Relaxed structures: Cu2InGaSe4

In Cu2InGaSe4, every Ga atom was replaced by B or Al. Each began in the structure of Cu2InGaSe4, and the atoms and the lattice relaxed within its symmetry.

Cu2InGaSe4 (I-4), relaxed in PBEsol (VASP):
{"group": "I-4", "cell": {"a": 5.668, "c": 11.366}, "sites": [["Cu", "2a", 0, 0, 0], ["Cu", "2d", 0, 0.5, 0.75], ["Ga", "2c", 0, 0.5, 0.25], ["In", "2b", 0, 0, 0.5], ["Se", "8g", 0.2295, 0.236, 0.8692]]}

Cu2InGaSe4 (I-4), relaxed in LDA (ABINIT):
{"group": "I-4", "cell": {"a": 5.598, "c": 11.233}, "sites": [["Cu", "2a", 0, 0, 0], ["Cu", "2d", 0, 0.5, 0.75], ["Ga", "2c", 0, 0.5, 0.25], ["In", "2b", 0, 0, 0.5], ["Se", "8g", 0.2278, 0.2361, 0.8692]]}

Cu2InBSe4 (I-4), relaxed in PBEsol (VASP):
{"group": "I-4", "cell": {"a": 5.465, "c": 10.819}, "sites": [["B", "2c", 0, 0.5, 0.25], ["Cu", "2a", 0, 0, 0], ["Cu", "2d", 0, 0.5, 0.75], ["In", "2b", 0, 0, 0.5], ["Se", "8g", 0.2056, 0.7415, 0.1427]]}

Cu2InBSe4 (I-4), relaxed in LDA (ABINIT):
{"group": "I-4", "cell": {"a": 5.396, "c": 10.721}, "sites": [["B", "2c", 0, 0.5, 0.25], ["Cu", "2a", 0, 0, 0], ["Cu", "2d", 0, 0.5, 0.75], ["In", "2b", 0, 0, 0.5], ["Se", "8g", 0.2062, 0.7433, 0.1426]]}

Cu2InAlSe4 (I-4), relaxed in PBEsol (VASP):
{"group": "I-4", "cell": {"a": 5.663, "c": 11.323}, "sites": [["Al", "2c", 0, 0.5, 0.25], ["Cu", "2a", 0, 0, 0], ["Cu", "2d", 0, 0.5, 0.75], ["In", "2b", 0, 0, 0.5], ["Se", "8g", 0.2323, 0.2344, 0.8683]]}
